Relaxed structures: ScTi2Ni3

In ScTi2Ni3, a fraction x of the Sc atoms was replaced by Mg. Every composition used one cell of 12 atoms with 2 of these sites, and the atoms and the lattice relaxed.

ScTi2Ni3 (P4/mmm), relaxed in r2SCAN (VASP):
{"group": "P4/mmm", "cell": {"a": 3.042, "c": 9.236}, "sites": [["Ni", "1d", 0.5, 0.5, 0.5], ["Ni", "2h", 0.5, 0.5, 0.2041], ["Sc", "1a", 0, 0, 0], ["Ti", "2g", 0, 0, 0.3391]]}

ScTi2Ni3 (P4/mmm), relaxed in PBEsol (Quantum ESPRESSO):
{"group": "P4/mmm", "cell": {"a": 3.019, "c": 9.162}, "sites": [["Ni", "1d", 0.5, 0.5, 0.5], ["Ni", "2h", 0.5, 0.5, 0.2018], ["Sc", "1a", 0, 0, 0], ["Ti", "2g", 0, 0, 0.3392]]}

MgScTi4Ni6 (I4/mmm), relaxed in PBEsol (Quantum ESPRESSO):
{"group": "I4/mmm", "cell": {"a": 4.249, "c": 18.262}, "sites": [["Mg", "2a", 0, 0, 0], ["Ni", "4d", 0, 0.5, 0.25], ["Ni", "8g", 0, 0.5, 0.0991], ["Sc", "2b", 0, 0, 0.5], ["Ti", "4e", 0, 0, 0.1663], ["Ti", "4e", 0, 0, 0.3294]]}

MgTi2Ni3 (P4/mmm), relaxed in r2SCAN (VASP):
{"group": "P4/mmm", "cell": {"a": 3.003, "c": 9.168}, "sites": [["Mg", "1a", 0, 0, 0], ["Ni", "1d", 0.5, 0.5, 0.5], ["Ni", "2h", 0.5, 0.5, 0.1961], ["Ti", "2g", 0, 0, 0.3346]]}

MgTi2Ni3 (P4/mmm), relaxed in PBEsol (Quantum ESPRESSO):
{"group": "P4/mmm", "cell": {"a": 2.99, "c": 9.119}, "sites": [["Mg", "1a", 0, 0, 0], ["Ni", "1d", 0.5, 0.5, 0.5], ["Ni", "2h", 0.5, 0.5, 0.1976], ["Ti", "2g", 0, 0, 0.3351]]}
